Magnetic moments of MgMnSnO4 (Imma)

The starting structure is that of Mg2SnO4 (Imma), with the Mg on one of its sites replaced by Mn.

Method
VASP relaxed the atoms and the lattice in PBE+U, with PBE PAW potentials (O, Mg, Mn_pv, Sn_d), a 520 eV cutoff, Gaussian smearing of 0.05 eV, U = 3.9 eV on Mn d and 5×5×5 k-points along the computed cell's own vectors. r2SCAN was run once at that geometry, with no U, from the same starting spins. The spins are collinear and spin–orbit coupling is left out, so no moment has an orbital part. An atom's moment is the part within a sphere round it, so the atoms' moments needn't add up to the cell's. In a test, such moments on V to Ni lay typically 0.2 to 0.4 μB from measured ordered moments. In a test, a search of spin orders like the one below ended with antiparallel spins for three in four known antiferromagnets, and with parallel ones for seven in eight ferromagnets.

Computing times, on virtual CPUs of a shared Intel Xeon server
Method | k-points | Work | Runs | Total CPU time
PBE+U (VASP) | 5×5×5 | 1 cell of 14 atoms, relaxed | 7 | 2.1 h
r2SCAN (VASP) | 5×5×5 | 1 cell of 14 atoms, fixed geometry | 1 | 31 min
A total includes any relaxation, mostly from another method's geometry, and further runs for band edges, spin states, other properties or references, whose cells and meshes can differ.

The PBE+U formation energy is against the pure elements, each relaxed by the same method but with no U on Mn. It includes the fitted corrections of Wang et al. (2021) that the Materials Project uses: −0.687 eV for each O and −1.668 eV for each Mn. In a test on known compounds, such values lay typically 0.05 eV per atom from measured enthalpies, and over 0.18 in one case of ten. It doesn't show whether the crystal is stable against other compounds.

Results
Property | Method and value
Net spin moment of the 14-atom cell | PBE+U gives 0.00 μB, r2SCAN gives 0.00 μB
Formation energy | PBE+U gives −2.389 eV/atom
Volume | PBE+U gives 12.47 Å³ per atom

In PBE+U the state given has antiparallel spins that cancel, and a gap at the computed k-points. Its spins started with sizes of 5 μB on Mn. The crystal was first relaxed from a start with parallel spins, and two other patterns of signs were then tried at that geometry. The lower lay 13 meV per atom of Mn below the first state, so it was relaxed in its turn and is the one given. The first had parallel spins, with a net moment of 10.00 μB for this cell. An order that wasn't tried may lie lower. The relaxation kept the symmetry of the atoms and their starting spins. Any distortions of under 0.02 Å were then averaged out.

Structure
The crystal is orthorhombic (Imma). Its 14-atom cell in POSCAR format:
MgMnSnO4
1.0
-3.1003 3.1838 4.4208
3.1003 -3.1838 4.4208
3.1003 3.1838 -4.4208
O Mg Mn Sn
8 2 2 2
Direct
0.7436 0.2644 0.0208
0.7428 0.2675 0.4753
0.7436 0.7228 0.4792
0.2922 0.2675 0.0247
0.7078 0.7325 0.9753
0.2572 0.7325 0.5247
0.2564 0.2772 0.5208
0.2564 0.7356 0.9792
0.5 0 0
0.5 0.5 0.5
0.1099 0.8599 0.25
0.8901 0.1401 0.75
0 0.5 0.5
0.5 0.5 0

Spin moments in μB, in the same order of atoms:
PBE+U: −0.02 −0.02 −0.02 −0.02 0.02 0.02 0.02 0.02 0.00 0.00 4.60 −4.60 0.00 0.00
r2SCAN: −0.03 −0.04 −0.03 −0.04 0.04 0.04 0.03 0.03 0.00 0.00 4.50 −4.50 0.00 0.00